Computed properties of Zr2PdSi2 (Immm)

This crystal was modelled from Zr2PtSi2 (Immm) by replacing Pt by Pd.

We optimised the atoms and lattice with plane-wave r2SCAN in our DFT code, keeping the symmetry. For comparison we relaxed it with PBEsol (our DFT code).

Computing times, on virtual CPUs of a shared AMD EPYC server
Method | k-points | One run
r2SCAN (our DFT code) | 11×11×11 | 84 s on 1 CPU
PBEsol (our DFT code) | 11×11×11 | 59 s on 1 CPU
mBEEF (VASP) | 11×11×11 | not given
r2SCAN+SOC (our DFT code) | 11×11×11 | 2.2 min on 2 CPUs
HSE06 (our DFT code) | 9×9×9 | 82 s on 6 CPUs
HISS (our DFT code) | 9×9×9 | 84 s on 6 CPUs
One run is the wall time to compute the 5-atom cell from scratch, at fixed geometry with those k-points, plus any analysis of its bands, orbitals and charges, which differs between methods.

The plasma energy is the unscreened one, from the bands' slopes on the Fermi surface, which was sampled on a fine grid of its own, and not on the k-mesh. It is not the plasmon's energy, which is shifted by transitions between bands. Among metals that have been measured, Drude fits to optical data mostly come within 10% of such values for simple and noble metals. They are up to about 40% lower for transition metals and their compounds, and lower still for strongly correlated ones. The mean over directions is a root mean square. The resistivity is only the part that phonons cause in a perfect, ordered crystal, by the Boltzmann equation with harmonic phonons and no thermal expansion. In tests, half of 74 compounds measured 1.1 to 2 times r2SCAN's value, or 1.2 to 2.1 times PBEsol's, in part from their defects. A quarter measured more, carbides often several times as much, and a few about a third less than was computed. The mean over directions is the inverse of the mean conductivity, and is near a polycrystal's value.

Property | r2SCAN | PBEsol
Formation energy (eV/atom) | −0.979 | −1.018
Volume per atom (Å³) | 16.99 | 16.64
Resistivity from phonons at 300 K (mean over directions), in μΩ cm | 20.4 | 21.5
Drude plasma energy (mean over directions), in eV | 4.23 | 4.06

It has no band gap in r2SCAN. It has none in HSE06 or HISS either.

At 0 K, r2SCAN finds no imaginary vibration in a supercell of 320 atoms.

The crystal is orthorhombic (Immm). Its primitive cell in JSON:
{"lattice_angstrom": [[-1.9042, 2.703, 4.1251], [1.9042, -2.703, 4.1251], [1.9042, 2.703, -4.1251]], "species": ["Si", "Si", "Zr", "Zr", "Pd"], "fractional": [[0.2807, 0.0, 0.2807], [0.7193, 0.0, 0.7193], [0.2964, 0.2964, 0.0], [0.7036, 0.7036, 0.0], [0.0, 0.5, 0.5]]}